Th4O4Se3S (I4mm)

Th4O4Se3S was built from ThOTe (P4/nmm) by replacing Te by Se, then replacing 25% of the Se by S in an ordered pattern.

We optimised the atoms and lattice with plane-wave r2SCAN, keeping the symmetry. We then ran the hybrid HSE03 on the result. For comparison we relaxed it with PBEsol.

Computing times, on virtual CPUs of a shared Intel Xeon (Granite Rapids) server
Method | k-points | One run
r2SCAN | 5×5×5 | 3 min on 1 CPU
PBEsol | 5×5×5 | 99 s on 1 CPU
r2SCAN+D3(BJ) | 5×5×5 | 51 s on 1 CPU
HSE03 | 3×3×3 | 5.3 min on 1 CPU
One run is the wall time to compute the 12-atom cell from scratch, at fixed geometry with those k-points, plus any analysis of its bands, orbitals and charges, which differs between methods.

Spin-orbit coupling is left out of the properties listed below, though the crystal holds Th. The formation energy's elemental references include the S8 molecule.

Band gap (eV): r2SCAN gives 1.31, HSE03 gives 1.53, PBEsol gives 0.66
Formation energy (eV/atom): r2SCAN gives −3.260, PBEsol gives −3.009
Volume per atom (Å³): r2SCAN gives 18.90, PBEsol gives 18.29
Mean static permittivity: r2SCAN gives 25.3
Bulk modulus (GPa): PBEsol gives 134
Harmonic-mean electron mass (m_e): r2SCAN gives 0.498, PBEsol gives 0.458

In r2SCAN the gap is direct in this ordered cell; the conduction edge is mainly Th d and Th f.

At 0 K, r2SCAN finds no imaginary vibration at the zone centre. Its r2SCAN energy of mixing from ThOSe and ThOS in the P4/nmm structure is +7 meV/atom.

The crystal is tetragonal (I4mm). Its primitive cell in fractional coordinates:
a, b, c = 5.688, 5.688, 8.081 Å; α, β, γ = 110.61°, 110.61°, 90°
O 0.9985 0.5008 0.9993
O 0.5008 0.9985 0.9993
O 0.9985 0.9985 0.9993
O 0.5008 0.5008 0.9993
S 0.0739 0.0739 0.6477
Se 0.5675 0.5675 0.6349
Se 0.4315 0.9315 0.363
Se 0.9315 0.4315 0.363
Th 0.8465 0.8465 0.193
Th 0.3422 0.3422 0.1845
Th 0.6542 0.1542 0.8083
Th 0.1542 0.6542 0.8083